Crystal record: Ag4MnVO6 (C2/c)

The starting structure is that of Li4CrMnO6 (C2/c), with Cr replaced by V, and Li replaced by Ag.

Method
VASP relaxed the atoms and the lattice in PBE+U, with PBE PAW potentials (O, V_pv, Mn_pv, Ag), a 520 eV cutoff, Gaussian smearing of 0.05 eV, U = 3.25 eV on V d, U = 3.9 eV on Mn d and 6×6×2 k-points along the computed cell's own vectors. r2SCAN was run once at that geometry, with no U, from the same starting spins. The spins are collinear and spin–orbit coupling is left out, so no moment has an orbital part. An atom's moment is the part within a sphere round it, so the atoms' moments needn't add up to the cell's. In a test, such moments on V to Ni lay typically 0.2 to 0.4 μB from measured ordered moments. In a test, a search of spin orders like the one below ended with antiparallel spins for three in four known antiferromagnets, and with parallel ones for seven in eight ferromagnets.

Computing times, on virtual CPUs of a shared server
Method | k-points | Work | Runs | Total CPU time
PBE+U (VASP) | 6×6×2 | 1 cell of 24 atoms, relaxed | 4 | 3.2 h
r2SCAN (VASP) | 6×6×2 | 1 cell of 24 atoms, fixed geometry | 1 | 2.1 h
A total includes any relaxation, mostly from another method's geometry, and further runs for band edges, spin states, other properties or references, whose cells and meshes can differ.

The atoms moved far, or the cell changed much in shape, as it relaxed. So its bonds may not be those of the starting structure. The PBE+U formation energy is against the pure elements, each relaxed by the same method but with no U on V or Mn. It includes the fitted corrections of Wang et al. (2021) that the Materials Project uses: −0.687 eV for each O, −1.700 eV for each V and −1.668 eV for each Mn. In a test on known compounds, such values lay typically 0.05 eV per atom from measured enthalpies, and over 0.18 in one case of ten. It doesn't show whether the crystal is stable against other compounds.

Structure
The crystal is monoclinic, C2/c (No. 15), with a = 5.596 Å, b = 9.316 Å, c = 12.832 Å, β = 100.1°. These and the sites are of the conventional cell, and the computed one has 24 atoms.

Element | Site | Position | Spin moment in PBE+U (μB) | Spin moment in r2SCAN (μB)
O | 8f | 0.3763, 0.2648, 0.1632 | −0.06 | −0.04
O | 8f | 0.2000, 0.0503, 0.3440 | −0.01 | −0.01
O | 8f | 0.2711, 0.0448, 0.6715 | −0.03 | −0.01
V | 4e | 0, 0.0650, 3/4 | 0.19 | 0.26
Mn | 4e | 0, 0.6005, 1/4 | 3.93 | 3.72
Ag | 4c | 1/4, 1/4, 0 | −0.01 | −0.01
Ag | 4e | 0, 0.2535, 1/4 | −0.01 | 0.00
Ag | 8f | 0.2474, 0.0695, 0.5081 | 0.00 | 0.00

Results
Property | Method and value
Net spin moment of the 24-atom cell | PBE+U gives 8.00 μB, r2SCAN gives 8.00 μB
Formation energy | PBE+U gives −1.220 eV/atom
Volume | PBE+U gives 13.72 Å³ per atom

In PBE+U the state given has parallel spins, and a gap at the computed k-points. Its spins started with sizes of 3 μB on V and 5 μB on Mn. The crystal was first relaxed from a start with parallel spins, and one other pattern of signs was then tried at that geometry. The first state is the one given. The other had antiparallel spins that cancel, and lay within 1 meV per atom of Mn of it, above or below. So small a difference leaves the true order open. The relaxation kept the symmetry of the atoms and their starting spins. Any distortions of under 0.02 Å were then averaged out.